Relaxed structures from a DFT study of Pt on Mg's site in MgO (Fm-3m)

They can include metastable forms and reference structures, such as a clean host or a free molecule. Learned potentials proposed many of the starting structures, and made any amorphous part.

A periodic cell (Mg79O80Pt, charge +2), relaxed in r2SCAN:
160
Lattice="-4.204 8.408 8.408 -8.408 8.408 -4.204 -4.204 -8.408 8.408" pbc="T T T"
O -8.409 8.408 -2.157
O -4.204 4.204 -2.102
Mg -8.409 6.263 -2.06
O -6.321 6.319 -2.116
Pt -0.001 0 0
O -4.2 2.089 -0.001
Mg -2.145 2.146 0
Mg -8.41 4.197 0.008
O -6.311 4.206 -0.003
Mg -4.213 4.212 -0.001
O -8.409 6.319 -0.004
Mg -6.304 6.302 0.007
O -10.494 8.408 -0.006
Mg -8.41 8.408 0.069
Mg -6.307 0 2.102
O -4.197 0 2.086
Mg -2.144 0 2.143
O -10.525 2.09 2.116
Mg -8.402 2.107 2.1
O -6.307 2.101 2.102
Mg -4.212 2.107 2.105
O -2.088 2.089 2.088
Mg -10.507 4.214 2.1
O -8.412 4.203 2.106
Mg -6.306 4.204 2.102
O -4.202 4.203 2.098
O -10.508 6.307 2.104
Mg -8.409 6.302 2.112
O -6.307 6.307 2.102
Mg -10.515 8.408 2.113
O -8.406 8.408 2.116
Mg -6.306 8.408 2.102
O -10.508 10.51 2.104
Mg -8.409 10.514 2.112
Mg -10.507 12.603 2.1
O -2.102 -4.204 4.204
Mg -6.297 -2.106 4.204
O -4.198 -2.101 4.2
Mg -2.106 -2.105 4.213
O -10.566 0 4.205
Mg -8.34 0 4.205
O -6.292 0 4.202
Mg -4.206 0 4.211
Mg -10.469 2.146 4.204
O -8.413 2.089 4.205
Mg -6.297 2.106 4.204
O -4.198 2.101 4.2
Mg -2.106 2.106 4.213
O -10.524 4.201 4.206
Mg -8.4 4.212 4.205
O -6.302 4.206 4.207
Mg -4.203 4.197 4.196
O -2.103 4.204 4.204
Mg -10.508 6.316 4.207
O -8.404 6.308 4.211
Mg -6.309 6.302 4.197
O -4.204 6.319 4.209
O -10.507 8.408 4.209
Mg -8.415 8.408 4.202
O -6.291 8.408 4.211
Mg -10.508 10.5 4.207
O -8.404 10.509 4.211
O -10.524 12.616 4.206
Mg -6.309 -4.194 6.302
O -4.203 -4.208 6.319
Mg -8.4 -2.105 6.31
O -6.304 -2.101 6.304
Mg -4.202 -2.092 6.303
Mg -10.47 0 6.348
O -8.415 0 6.29
Mg -6.297 0 6.31
O -4.2 0 6.303
Mg -12.613 2.146 6.348
O -10.525 2.09 6.292
Mg -8.4 2.106 6.309
O -6.304 2.102 6.304
Mg -4.202 2.092 6.303
O -12.614 4.2 6.293
Mg -10.508 4.213 6.31
O -8.408 4.204 6.306
Mg -6.309 4.195 6.302
O -4.203 4.208 6.319
Mg -12.615 6.316 6.309
O -10.513 6.307 6.309
Mg -8.417 6.303 6.303
O -6.293 6.319 6.321
Mg -4.204 6.263 6.264
O -12.617 8.408 6.31
Mg -10.521 8.408 6.302
O -8.402 8.408 6.323
Mg -6.348 8.408 6.265
Mg -12.615 10.5 6.309
O -10.513 10.51 6.309
Mg -8.417 10.514 6.303
O -12.614 12.616 6.293
Mg -10.509 12.603 6.31
O -4.205 -6.361 8.408
O -6.294 -4.207 8.407
Mg -4.205 -4.134 8.408
O -8.413 -2.101 8.402
Mg -6.31 -2.092 8.406
O -4.205 -2.09 8.408
O -10.527 0 8.401
Mg -8.402 0 8.41
O -6.31 0 8.403
Mg -4.205 0 8.408
O -12.613 2.089 8.404
Mg -10.508 2.107 8.415
O -8.413 2.101 8.401
Mg -6.31 2.092 8.406
O -4.205 2.091 8.408
Mg -4.205 4.134 8.408
Mg -12.614 4.212 8.416
O -10.515 4.203 8.405
Mg -8.417 4.197 8.407
O -6.293 4.208 8.407
O -12.619 6.308 8.412
Mg -10.52 6.303 8.408
O -8.404 6.319 8.407
Mg -6.349 6.263 8.408
O -4.205 6.362 8.408
Mg -12.611 8.408 8.402
O -10.525 8.408 8.411
Mg -8.477 8.408 8.407
O -6.251 8.408 8.407
O -12.619 10.509 8.412
Mg -10.52 10.514 8.408
Mg -6.311 -4.195 10.512
Mg -8.409 -2.106 10.501
O -6.309 -2.101 10.508
O -8.411 0 10.496
Mg -6.302 0 10.5
O -10.51 2.101 10.51
Mg -8.409 2.106 10.501
O -6.309 2.102 10.508
O -12.615 4.206 10.514
Mg -10.511 4.204 10.51
O -8.405 4.206 10.506
Mg -6.31 4.195 10.512
O -14.729 6.319 10.524
Mg -12.605 6.302 10.508
O -10.511 6.307 10.51
Mg -8.416 6.302 10.513
O -6.292 6.319 10.496
Mg -14.674 8.408 10.469
O -12.62 8.408 10.526
Mg -8.408 0 12.544
Mg -6.303 -2.105 12.604
O -6.323 0 12.618
Mg -10.513 2.106 12.605
O -8.408 2.089 12.616
Mg -6.303 2.106 12.604
Mg -12.604 4.197 12.613
O -10.506 4.203 12.615
Mg -8.407 4.212 12.604
Mg -14.673 6.263 12.612
O -12.617 6.319 12.613
O -10.497 2.09 14.729
Mg -8.408 2.146 14.672
O -8.408 0 14.77

A periodic cell (Mg79O80Pt, atomic moments summing to 1.9 μB), relaxed in r2SCAN:
160
Lattice="-4.204 8.408 8.408 -8.408 8.408 -4.204 -4.204 -8.408 8.408" pbc="T T T"
O -4.204 4.204 -2.102
Mg -8.409 6.293 -2.091
O -6.313 6.31 -2.107
O -8.409 8.408 -1.962
Pt 0 0 0
O -4.217 2.111 -0.002
Mg -2.113 2.114 -0.002
Mg -8.41 4.201 0.005
O -6.309 4.207 -0.001
Mg -4.209 4.207 -0.003
Mg -10.509 6.307 0.002
O -8.41 6.297 0.013
Mg -6.31 6.308 0.002
Mg -8.41 8.408 0.048
Mg -10.509 10.509 0.002
Mg -6.306 0 2.102
O -4.217 0 2.108
Mg -2.114 0 2.112
O -10.515 2.098 2.109
Mg -8.405 2.101 2.106
O -6.306 2.103 2.102
Mg -4.206 2.101 2.098
O -2.097 2.098 2.095
Mg -10.511 4.208 2.104
O -8.409 4.201 2.105
Mg -6.306 4.204 2.102
O -4.203 4.201 2.098
O -10.51 6.309 2.105
Mg -8.408 6.3 2.107
O -6.306 6.305 2.102
Mg -10.516 8.408 2.106
O -8.411 8.408 2.111
Mg -6.306 8.408 2.102
O -10.51 10.507 2.104
Mg -8.408 10.516 2.107
Mg -10.511 12.608 2.105
O -2.102 -4.204 4.204
Mg -6.301 -2.108 4.204
O -4.203 -2.101 4.2
O -10.369 0 4.205
Mg -8.359 0 4.206
O -6.297 0 4.207
Mg -4.204 0 4.204
O -2.111 0 4.216
Mg -10.499 2.115 4.205
O -8.395 2.111 4.206
Mg -6.301 2.108 4.204
O -4.203 2.101 4.2
O -10.5 4.219 4.205
Mg -8.403 4.207 4.206
O -6.303 4.207 4.205
Mg -4.202 4.201 4.199
O -2.102 4.204 4.204
Mg -10.505 6.311 4.205
O -8.404 6.307 4.205
Mg -6.302 6.307 4.202
O -4.202 6.297 4.191
O -10.511 8.408 4.202
Mg -8.409 8.408 4.204
O -6.313 8.408 4.192
Mg -10.505 10.505 4.205
O -8.404 10.509 4.206
O -10.5 12.597 4.205
Mg -6.304 -4.2 6.307
O -4.203 -4.189 6.296
Mg -8.406 -2.101 6.305
O -6.303 -2.099 6.306
Mg -4.203 -2.097 6.301
Mg -10.499 0 6.318
O -8.396 0 6.314
Mg -6.302 0 6.312
O -4.206 0 6.307
Mg -12.614 2.114 6.317
O -10.517 2.098 6.301
Mg -8.406 2.101 6.305
O -6.303 2.099 6.306
Mg -4.203 2.097 6.301
O -12.613 4.219 6.315
Mg -10.512 4.208 6.304
O -8.408 4.204 6.306
Mg -6.303 4.2 6.307
O -4.203 4.19 6.297
Mg -12.613 6.311 6.311
O -10.512 6.309 6.306
Mg -8.41 6.307 6.307
O -6.299 6.31 6.311
Mg -4.202 6.294 6.295
O -12.61 8.408 6.305
Mg -10.514 8.408 6.3
O -8.421 8.408 6.297
Mg -6.317 8.408 6.295
Mg -12.613 10.505 6.311
O -10.512 10.507 6.306
Mg -8.41 10.509 6.307
O -12.613 12.597 6.316
Mg -10.512 12.608 6.305
O -4.204 -6.166 8.408
O -6.316 -4.189 8.407
Mg -4.204 -4.155 8.408
O -8.412 -2.101 8.407
Mg -6.311 -2.097 8.407
O -4.204 -2.092 8.408
O -10.503 0 8.421
Mg -8.407 0 8.408
O -6.305 0 8.41
Mg -4.204 0 8.408
O -12.614 2.111 8.421
Mg -10.514 2.1 8.41
O -8.412 2.101 8.406
Mg -6.311 2.097 8.407
O -4.204 2.092 8.408
Mg -12.614 4.207 8.413
O -10.513 4.201 8.407
Mg -8.413 4.201 8.406
O -6.316 4.19 8.407
Mg -4.204 4.155 8.408
O -4.204 6.166 8.408
O -12.614 6.307 8.412
Mg -10.515 6.3 8.408
O -8.421 6.297 8.406
Mg -6.317 6.294 8.407
O -14.705 8.408 8.395
Mg -12.612 8.408 8.408
O -10.519 8.408 8.405
Mg -8.456 8.408 8.406
O -6.446 8.408 8.407
O -12.614 10.509 8.412
Mg -10.515 10.516 8.408
Mg -6.305 -4.2 10.507
Mg -8.408 -2.108 10.505
O -6.306 -2.099 10.507
O -8.405 0 10.501
Mg -6.3 0 10.506
O -10.51 2.103 10.51
Mg -8.408 2.108 10.505
O -6.306 2.099 10.507
O -12.613 4.207 10.513
Mg -10.51 4.204 10.51
O -8.407 4.207 10.507
Mg -6.305 4.2 10.508
O -14.719 6.31 10.517
Mg -12.61 6.307 10.514
O -10.51 6.305 10.51
Mg -8.41 6.307 10.506
O -6.301 6.31 10.503
Mg -14.702 8.408 10.499
O -12.6 8.408 10.504
Mg -6.307 -2.101 12.61
Mg -8.406 0 12.564
Mg -10.506 2.101 12.61
O -8.406 2.111 12.599
Mg -6.307 2.101 12.61
Mg -12.607 4.201 12.614
O -10.507 4.201 12.613
Mg -8.406 4.207 12.607
Mg -14.703 6.293 12.614
O -12.599 6.297 12.614
O -8.407 0 14.574
O -10.503 2.098 14.719
Mg -8.407 2.115 14.703

A periodic cell (Mg79O80Pt, charge -2), relaxed in r2SCAN:
160
Lattice="-4.204 8.408 8.408 -8.408 8.408 -4.204 -4.204 -8.408 8.408" pbc="T T T"
Mg -8.408 6.346 -2.127
O -6.229 6.226 -2.036
O -8.471 8.467 -1.833
Mg -2.043 2.042 0
O -4.23 2.118 0
Mg -8.415 4.207 0.001
O -6.306 4.189 0.019
Mg -4.195 4.192 0.004
O -8.41 6.285 0.026
Mg -6.306 6.299 0.005
Mg -10.499 10.495 -0.012
Mg -8.421 8.413 0.075
Mg -6.303 0.007 2.103
O -4.232 0.003 2.118
Mg -2.055 -0.001 2.053
O -10.512 2.142 2.074
Mg -8.422 2.105 2.122
O -6.301 2.105 2.104
Mg -4.194 2.097 2.093
O -2.112 2.108 2.101
Mg -10.52 4.213 2.09
O -8.408 4.211 2.102
Mg -6.304 4.203 2.106
O -4.202 4.199 2.102
O -10.516 6.312 2.105
Mg -8.409 6.298 2.106
O -6.304 6.302 2.101
Mg -10.522 8.408 2.109
O -8.419 8.407 2.117
Mg -6.308 8.406 2.097
O -10.512 10.502 2.112
Mg -8.402 10.514 2.11
Mg -10.51 12.59 2.079
O -2.104 -4.194 4.196
Mg -6.293 -2.11 4.21
O -4.216 -2.101 4.209
Mg -2.102 -2.088 4.196
Mg -8.326 0.044 4.208
O -6.288 0.003 4.212
Mg -4.198 0.003 4.198
O -10.206 0.342 4.204
Mg -6.288 2.13 4.207
O -4.203 2.103 4.202
Mg -10.565 2.207 4.204
O -8.328 2.178 4.206
Mg -8.392 4.22 4.207
O -6.289 4.224 4.204
Mg -4.196 4.209 4.205
O -2.098 4.187 4.189
O -10.496 4.252 4.203
Mg -10.506 6.313 4.202
O -8.413 6.311 4.195
Mg -6.295 6.321 4.208
O -4.194 6.287 4.177
O -10.516 8.408 4.203
Mg -8.396 8.406 4.209
O -6.334 8.408 4.157
Mg -10.503 10.497 4.209
O -8.402 10.501 4.207
O -10.492 12.561 4.208
O -2.141 0.002 4.253
Mg -6.292 -4.219 6.319
O -4.206 -4.174 6.289
Mg -8.389 -2.105 6.332
O -6.3 -2.101 6.313
Mg -4.205 -2.099 6.3
Mg -10.554 -0.004 6.28
O -8.378 -0.005 6.327
Mg -6.302 0.003 6.315
O -4.214 0 6.317
Mg -12.613 2.052 6.257
O -10.515 2.139 6.333
Mg -8.423 2.103 6.289
O -6.3 2.095 6.309
Mg -4.205 2.097 6.297
O -12.614 4.232 6.321
Mg -10.521 4.211 6.314
O -8.418 4.215 6.305
Mg -6.305 4.218 6.323
O -4.199 4.173 6.29
Mg -12.611 6.308 6.313
O -10.515 6.315 6.301
Mg -8.415 6.317 6.297
O -6.342 6.31 6.278
Mg -4.2 6.346 6.333
O -12.608 8.409 6.303
Mg -10.513 8.41 6.305
O -8.437 8.411 6.287
Mg -12.619 10.505 6.321
O -10.513 10.501 6.309
Mg -8.394 10.497 6.321
O -12.611 12.579 6.326
Mg -10.51 12.59 6.334
Mg -6.253 8.406 6.354
O -4.216 -6.124 8.407
O -6.323 -4.178 8.409
Mg -4.22 -4.16 8.409
O -8.394 -2.107 8.426
Mg -6.311 -2.101 8.416
O -4.206 -2.085 8.409
O -10.496 -0.008 8.432
Mg -8.421 -0.003 8.403
O -6.304 -0.003 8.415
Mg -4.208 -0.001 8.411
Mg -10.53 2.094 8.402
O -8.429 2.087 8.406
Mg -6.335 2.087 8.406
O -4.207 2.078 8.411
O -6.383 4.123 8.409
Mg -4.247 4.119 8.41
Mg -12.612 4.194 8.405
O -10.514 4.208 8.415
Mg -8.425 4.191 8.402
O -4.546 5.999 8.409
Mg -14.709 6.301 8.405
O -12.594 6.306 8.397
Mg -10.515 6.303 8.406
O -8.456 6.294 8.406
Mg -6.411 6.36 8.408
O -14.688 8.406 8.382
Mg -12.617 8.411 8.418
O -10.52 8.411 8.405
Mg -8.451 8.426 8.407
O -6.488 8.419 8.407
O -12.613 10.509 8.414
Mg -10.517 10.515 8.42
O -12.616 2.132 8.456
O -14.635 6.228 10.447
Mg -6.297 -4.218 10.502
Mg -8.403 -2.115 10.507
O -6.299 -2.101 10.509
O -8.401 -0.003 10.492
Mg -6.3 -0.001 10.509
O -10.509 2.101 10.509
Mg -8.41 2.113 10.499
O -6.306 2.093 10.508
O -12.595 4.195 10.525
Mg -10.506 4.198 10.509
O -8.42 4.211 10.506
Mg -6.308 4.217 10.494
Mg -12.592 6.306 10.491
O -10.509 6.305 10.514
Mg -8.416 6.315 10.518
O -6.346 6.31 10.536
Mg -14.755 8.406 10.537
O -12.581 8.406 10.496
Mg -8.408 0.006 12.536
Mg -10.486 2.082 12.619
O -8.406 2.134 12.563
Mg -6.32 2.103 12.615
Mg -12.567 4.16 12.62
O -10.502 4.197 12.614
Mg -8.404 4.198 12.611
Mg -14.542 6.133 12.615
O -12.562 6.289 12.617
Pt -16.201 7.79 12.612
O -8.464 0.059 14.443
O -10.515 2.107 14.711
O -12.596 4.187 14.713
Mg -8.405 2.053 14.761

A periodic cell (Mg79O80Pt, charge -1, atomic moments summing to 1 μB), relaxed in r2SCAN:
160
Lattice="-4.204 8.408 8.408 -8.408 8.408 -4.204 -4.204 -8.408 8.408" pbc="T T T"
O -4.204 4.204 -2.102
Mg -8.41 6.32 -2.115
O -6.302 6.312 -2.107
O -8.409 8.408 -1.951
Pt 0.001 -0.001 0
O -4.259 2.135 -0.004
Mg -2.121 2.052 -0.001
Mg -8.414 4.21 0
O -6.317 4.22 -0.003
Mg -4.21 4.204 -0.004
O -8.411 6.299 0.012
Mg -6.31 6.316 -0.007
Mg -8.412 8.408 0.035
Mg -2.12 0 2.049
Mg -6.306 0 2.102
O -4.252 0 2.128
O -10.503 2.098 2.107
Mg -8.399 2.099 2.112
O -6.306 2.112 2.102
Mg -4.213 2.099 2.091
O -2.108 2.097 2.096
Mg -10.509 4.198 2.11
O -8.406 4.205 2.101
Mg -6.306 4.211 2.102
O -4.205 4.205 2.102
O -10.511 6.306 2.103
Mg -8.409 6.3 2.105
O -6.306 6.309 2.102
Mg -10.516 8.408 2.101
O -8.413 8.408 2.106
Mg -6.306 8.408 2.102
O -10.511 10.51 2.103
Mg -8.409 10.515 2.105
Mg -10.509 12.618 2.11
O -2.102 -4.204 4.204
Mg -6.286 -2.125 4.206
O -4.2 -2.109 4.202
Mg -2.1 -2.096 4.198
O -10.154 0 4.206
Mg -8.272 0 4.211
O -6.27 0 4.216
Mg -4.199 0 4.2
O -2.118 0 4.214
Mg -10.49 2.052 4.205
O -8.352 2.135 4.208
Mg -6.286 2.124 4.207
O -4.199 2.109 4.202
Mg -2.1 2.096 4.199
O -10.496 4.213 4.203
Mg -8.401 4.205 4.207
O -6.295 4.22 4.207
Mg -4.198 4.21 4.204
O -2.102 4.204 4.204
Mg -10.505 6.304 4.203
O -8.407 6.305 4.202
Mg -6.302 6.316 4.21
O -4.2 6.299 4.192
O -10.52 8.408 4.192
Mg -8.409 8.408 4.204
O -6.317 8.408 4.192
Mg -10.505 10.511 4.203
O -8.407 10.511 4.202
O -10.496 12.602 4.203
Mg -6.302 -4.213 6.315
O -4.2 -4.196 6.296
Mg -8.396 -2.098 6.302
O -6.292 -2.107 6.311
Mg -4.199 -2.105 6.301
Mg -10.492 0 6.257
O -8.353 -0.001 6.343
Mg -6.287 0 6.324
O -4.202 0 6.309
Mg -12.614 2.088 6.292
O -10.506 2.095 6.301
Mg -8.396 2.098 6.302
O -6.292 2.106 6.311
Mg -4.199 2.104 6.301
O -12.615 4.212 6.315
Mg -10.514 4.195 6.296
O -8.408 4.204 6.306
Mg -6.302 4.213 6.315
O -4.2 4.195 6.297
Mg -12.616 6.303 6.311
O -10.524 6.301 6.3
Mg -8.419 6.31 6.31
O -6.309 6.312 6.311
Mg -4.201 6.32 6.319
O -12.613 8.408 6.303
Mg -10.529 8.408 6.287
O -8.462 8.408 6.269
Mg -12.616 10.512 6.311
O -10.524 10.514 6.301
Mg -8.419 10.506 6.31
O -12.615 12.603 6.315
Mg -10.513 12.621 6.296
Mg -6.323 8.408 6.355
O -4.204 -6.157 8.408
O -6.32 -4.195 8.408
Mg -4.204 -4.171 8.408
O -8.408 -2.104 8.41
Mg -6.31 -2.104 8.408
O -4.204 -2.098 8.408
O -10.498 0 8.42
Mg -8.406 0 8.408
O -6.295 0 8.42
Mg -4.204 0 8.408
O -12.615 2.109 8.42
Mg -10.513 2.092 8.402
O -8.408 2.103 8.41
Mg -6.31 2.103 8.409
O -4.204 2.097 8.408
Mg -12.618 4.197 8.408
O -10.521 4.188 8.405
Mg -8.414 4.203 8.405
O -6.319 4.194 8.408
Mg -4.204 4.171 8.408
O -4.204 6.156 8.408
Mg -14.715 6.312 8.413
O -12.616 6.299 8.41
Mg -10.529 6.284 8.405
O -8.463 6.272 8.404
Mg -6.325 6.356 8.406
O -14.697 8.408 8.397
Mg -12.616 8.408 8.412
O -10.546 8.408 8.395
Mg -8.543 8.408 8.4
O -6.661 8.408 8.405
Mg -14.715 10.504 8.413
O -12.616 10.517 8.41
Mg -10.529 10.532 8.405
Mg -6.306 -4.21 10.502
Mg -8.407 -2.108 10.507
O -6.305 -2.102 10.508
O -8.402 0 10.506
Mg -6.299 0 10.51
O -10.51 2.099 10.51
Mg -8.407 2.108 10.507
O -6.304 2.102 10.509
O -12.61 4.202 10.509
Mg -10.509 4.197 10.51
O -8.409 4.202 10.51
Mg -6.306 4.209 10.502
O -14.707 6.31 10.515
Mg -12.603 6.308 10.52
O -10.51 6.295 10.51
Mg -8.417 6.309 10.5
O -6.312 6.31 10.504
O -12.563 8.408 10.483
Mg -14.695 8.408 10.563
Mg -8.403 0 12.577
Mg -10.506 2.092 12.618
O -8.404 2.108 12.599
Mg -12.605 4.204 12.615
O -10.499 4.187 12.615
Mg -8.402 4.197 12.612
O -12.556 6.273 12.616
Mg -14.694 6.355 12.613
O -8.406 0 14.562
O -10.513 2.095 14.719
Mg -8.405 2.088 14.727

A periodic cell (Mg79O80Pt, charge +1, atomic moments summing to 1 μB), relaxed in r2SCAN:
160
Lattice="-4.204 8.408 8.408 -8.408 8.408 -4.204 -4.204 -8.408 8.408" pbc="T T T"
O -4.204 4.204 -2.102
Mg -8.409 6.281 -2.076
O -6.312 6.318 -2.113
O -8.409 8.408 -2.123
Pt 0 0 0
O -4.23 2.113 -0.001
Mg -2.156 2.104 0
Mg -8.41 4.203 0.004
O -6.315 4.214 -0.004
Mg -4.214 4.208 -0.001
O -8.411 6.318 -0.005
Mg -6.304 6.308 0.001
O -10.504 8.408 -0.008
Mg -8.411 8.408 0.04
Mg -6.306 0 2.102
O -4.226 0 2.11
Mg -2.156 0 2.105
O -10.515 2.091 2.114
Mg -8.395 2.106 2.102
O -6.306 2.108 2.102
Mg -4.218 2.106 2.103
O -2.098 2.091 2.091
Mg -10.505 4.206 2.104
O -8.409 4.207 2.103
Mg -6.306 4.21 2.102
O -4.203 4.207 2.102
O -10.51 6.305 2.102
Mg -8.409 6.305 2.107
O -6.306 6.311 2.102
Mg -10.515 8.408 2.107
O -8.408 8.408 2.109
Mg -6.306 8.408 2.102
O -10.51 10.511 2.102
Mg -8.409 10.511 2.107
Mg -10.505 12.61 2.104
O -2.102 -4.204 4.204
Mg -6.295 -2.112 4.207
O -4.199 -2.106 4.204
Mg -2.107 -2.102 4.206
O -10.343 0 4.204
Mg -8.333 0 4.207
O -6.29 0 4.208
Mg -4.208 0 4.208
Mg -10.457 2.104 4.205
O -8.383 2.113 4.205
Mg -6.295 2.112 4.207
O -4.2 2.106 4.204
Mg -2.107 2.102 4.206
O -10.517 4.194 4.204
Mg -8.399 4.208 4.205
O -6.298 4.214 4.208
Mg -4.202 4.203 4.2
O -2.102 4.204 4.204
Mg -10.51 6.308 4.204
O -8.408 6.305 4.207
Mg -6.309 6.308 4.204
O -4.202 6.318 4.21
O -10.515 8.408 4.202
Mg -8.418 8.408 4.203
O -6.299 8.408 4.215
Mg -10.51 10.508 4.204
O -8.408 10.511 4.207
O -10.517 12.623 4.204
Mg -6.308 -4.205 6.308
O -4.201 -4.213 6.316
Mg -8.393 -2.104 6.308
O -6.297 -2.107 6.31
Mg -4.202 -2.1 6.305
Mg -10.457 0 6.307
O -8.383 0 6.316
Mg -6.293 0 6.314
O -4.2 0 6.305
Mg -12.614 2.127 6.332
O -10.516 2.09 6.295
Mg -8.393 2.104 6.308
O -6.297 2.107 6.31
Mg -4.202 2.1 6.305
O -12.615 4.195 6.296
Mg -10.509 4.203 6.305
O -8.408 4.204 6.306
Mg -6.308 4.205 6.308
O -4.201 4.213 6.317
Mg -12.615 6.308 6.307
O -10.519 6.301 6.303
Mg -8.424 6.304 6.305
O -6.3 6.318 6.318
Mg -4.203 6.281 6.28
O -12.617 8.408 6.308
Mg -10.523 8.408 6.298
O -8.434 8.408 6.296
Mg -6.359 8.408 6.305
Mg -12.615 10.508 6.307
O -10.519 10.515 6.303
Mg -8.424 10.512 6.305
O -12.615 12.621 6.296
Mg -10.509 12.613 6.305
O -4.204 -6.328 8.408
O -6.3 -4.214 8.408
Mg -4.204 -4.165 8.408
O -8.409 -2.103 8.405
Mg -6.306 -2.1 8.409
O -4.204 -2.099 8.408
O -10.518 0 8.398
Mg -8.399 0 8.41
O -6.301 0 8.41
Mg -4.204 0 8.408
O -12.615 2.09 8.403
Mg -10.508 2.1 8.409
O -8.408 2.103 8.405
Mg -6.306 2.1 8.409
O -4.204 2.099 8.408
Mg -12.615 4.205 8.412
O -10.519 4.194 8.404
Mg -8.418 4.2 8.407
O -6.299 4.215 8.408
Mg -4.204 4.165 8.408
Mg -14.709 6.306 8.406
O -12.617 6.302 8.408
Mg -10.522 6.296 8.406
O -8.434 6.295 8.407
Mg -6.36 6.304 8.408
O -4.204 6.328 8.408
Mg -12.608 8.408 8.405
O -10.526 8.408 8.404
Mg -8.484 8.408 8.405
O -6.474 8.408 8.409
Mg -14.709 10.51 8.406
O -12.617 10.514 8.409
Mg -10.522 10.52 8.406
Mg -6.311 -4.202 10.509
Mg -8.407 -2.103 10.505
O -6.307 -2.103 10.511
O -8.408 0 10.504
Mg -6.302 0 10.505
O -10.51 2.097 10.51
Mg -8.407 2.104 10.505
O -6.307 2.103 10.511
O -12.613 4.201 10.511
Mg -10.51 4.198 10.51
O -8.407 4.201 10.51
Mg -6.311 4.202 10.509
O -14.719 6.317 10.522
Mg -12.598 6.302 10.509
O -10.51 6.3 10.51
Mg -8.422 6.302 10.511
O -6.302 6.317 10.499
Mg -14.661 8.408 10.508
O -12.59 8.408 10.503
Mg -8.406 0 12.573
O -6.313 0 12.621
Mg -10.513 2.1 12.612
O -8.406 2.09 12.618
Mg -12.603 4.2 12.613
O -10.502 4.194 12.616
Mg -8.406 4.205 12.609
Mg -14.66 6.304 12.613
O -12.587 6.295 12.613
O -8.407 0 14.735
O -10.505 2.09 14.726
Mg -8.407 2.127 14.688

A periodic cell (Mg38O39Pt, charge -2), relaxed in r2SCAN:
78
Lattice="-6.306 4.204 6.306 -6.306 -6.306 4.204 6.306 4.204 6.306" pbc="T T T"
Mg -2.045 -0.003 2.043
O -2.111 -2.123 2.108
O 0.003 -0.175 2.411
Mg -4.207 -4.238 4.209
O -4.176 -2.063 4.205
Mg -2.099 -2.092 4.195
Mg -4.178 0.021 4.208
O -2.111 0.005 4.233
O -4.193 2.094 4.207
Mg -2.099 2.101 4.219
O 0.007 2.111 4.215
Mg 2.113 2.101 4.218
Mg 0.006 -0.015 4.295
Pt -6.285 -5.743 4.414
Mg -6.301 -4.197 6.333
O -4.181 -4.185 6.332
O -6.3 -2.073 6.311
Mg -4.19 -2.101 6.302
O -2.117 -2.108 6.289
Mg -6.299 0.001 6.322
O -4.194 -0.003 6.314
Mg -2.102 -0.017 6.32
O 0.007 -0.01 6.316
O -6.3 2.001 6.329
Mg -4.214 2.125 6.317
O -2.047 2.054 6.312
Mg 0.004 2.078 6.317
O 2.058 2.057 6.312
O -3.892 4.093 6.282
O 3.91 4.105 6.282
Mg -2.006 4.189 6.309
Mg 2.023 4.189 6.309
O -8.365 -2.103 8.383
Mg -6.302 -2.103 8.388
O -4.238 -2.104 8.384
Mg 0.006 -0.058 8.414
Mg -8.408 -0.012 8.413
O -6.299 -0.013 8.424
Mg -4.19 -0.012 8.412
O -2.107 -0.011 8.404
Mg -6.298 2.089 8.4
O -4.181 2.08 8.414
Mg -2.084 2.106 8.415
Mg 2.097 2.106 8.412
O 0.007 2.173 8.367
Mg -4.247 4.201 8.35
O -2.074 4.214 8.434
Mg 0.005 4.229 8.42
O 2.085 4.213 8.433
Mg -2.05 -2.116 8.469
O -0.018 0.422 10.364
O -6.298 -2.098 10.496
O -8.389 0.012 10.509
Mg -6.299 0.006 10.506
O -4.211 0.011 10.509
Mg -2.084 -0.038 10.512
Mg -4.195 2.112 10.501
O -2.125 2.15 10.511
Mg 0.005 2.259 10.498
O -4.186 4.211 10.541
Mg -2.118 4.225 10.515
O 0.006 4.246 10.52
O -2.098 6.298 10.515
O -6.3 2.052 10.552
Mg 0.008 6.353 10.559
Mg -8.399 0.002 12.618
O -6.301 -0.035 12.581
Mg -4.201 0.002 12.617
O -2.111 0.016 12.636
Mg -6.299 2.067 12.561
O -4.177 2.097 12.597
Mg -2.104 2.103 12.607
Mg -4.19 4.188 12.629
O -2.099 4.202 12.623
Mg -2.079 6.334 12.623
O -6.304 2.034 14.473
O -4.188 4.196 14.716
Mg -4.249 2.09 14.777
